Relaxed structures: NiCuSb2

In NiCuSb2, every Ni atom was replaced by Pd or Pt. Each began in the structure of NiCuSb2, and the atoms and the lattice relaxed within its symmetry.

NiCuSb2 (P-3m1), relaxed in PBEsol (VASP):
{"group": "P-3m1", "cell": {"a": 4.043, "c": 5.054}, "sites": [["Cu", "1a", 0, 0, 0], ["Ni", "1b", 0, 0, 0.5], ["Sb", "2d", "1/3", "2/3", 0.2713]]}

NiCuSb2 (P-3m1), relaxed in LDA (ABINIT):
{"group": "P-3m1", "cell": {"a": 4.008, "c": 4.997}, "sites": [["Cu", "1a", 0, 0, 0], ["Ni", "1b", 0, 0, 0.5], ["Sb", "2d", "1/3", "2/3", 0.2699]]}

NiCuSb2 (P-3m1), relaxed in WC (SIESTA):
{"group": "P-3m1", "cell": {"a": 4.065, "c": 5.062}, "sites": [["Cu", "1a", 0, 0, 0], ["Ni", "1b", 0, 0, 0.5], ["Sb", "2d", "1/3", "2/3", 0.2707]]}

PdCuSb2 (P-3m1), relaxed in LDA (ABINIT):
{"group": "P-3m1", "cell": {"a": 4.126, "c": 5.183}, "sites": [["Cu", "1a", 0, 0, 0], ["Pd", "1b", 0, 0, 0.5], ["Sb", "2d", "1/3", "2/3", 0.2496]]}

PdCuSb2 (P-3m1), relaxed in WC (SIESTA):
{"group": "P-3m1", "cell": {"a": 4.194, "c": 5.256}, "sites": [["Cu", "1a", 0, 0, 0], ["Pd", "1b", 0, 0, 0.5], ["Sb", "2d", "1/3", "2/3", 0.2514]]}

PtCuSb2 (P-3m1), relaxed in LDA (ABINIT):
{"group": "P-3m1", "cell": {"a": 4.164, "c": 5.161}, "sites": [["Cu", "1a", 0, 0, 0], ["Pt", "1b", 0, 0, 0.5], ["Sb", "2d", "1/3", "2/3", 0.2545]]}

PtCuSb2 (P-3m1), relaxed in WC (SIESTA):
{"group": "P-3m1", "cell": {"a": 4.226, "c": 5.227}, "sites": [["Cu", "1a", 0, 0, 0], ["Pt", "1b", 0, 0, 0.5], ["Sb", "2d", "1/3", "2/3", 0.2564]]}

PtCuSb2 (P-3m1), held on the lattice of NiCuSb2, relaxed in PBEsol (VASP):
{"group": "P-3m1", "cell": {"a": 4.043, "c": 5.054}, "sites": [["Cu", "1a", 0, 0, 0], ["Pt", "1b", 0, 0, 0.5], ["Sb", "2d", "1/3", "2/3", 0.2469]]}

PtCuSb2 (P-3m1), held on the lattice of NiCuSb2, relaxed in LDA (ABINIT):
{"group": "P-3m1", "cell": {"a": 4.008, "c": 4.996}, "sites": [["Cu", "1a", 0, 0, 0], ["Pt", "1b", 0, 0, 0.5], ["Sb", "2d", "1/3", "2/3", 0.2443]]}

PtCuSb2 (P-3m1), held on the lattice of NiCuSb2, relaxed in WC (SIESTA):
{"group": "P-3m1", "cell": {"a": 4.065, "c": 5.062}, "sites": [["Cu", "1a", 0, 0, 0], ["Pt", "1b", 0, 0, 0.5], ["Sb", "2d", "1/3", "2/3", 0.2459]]}
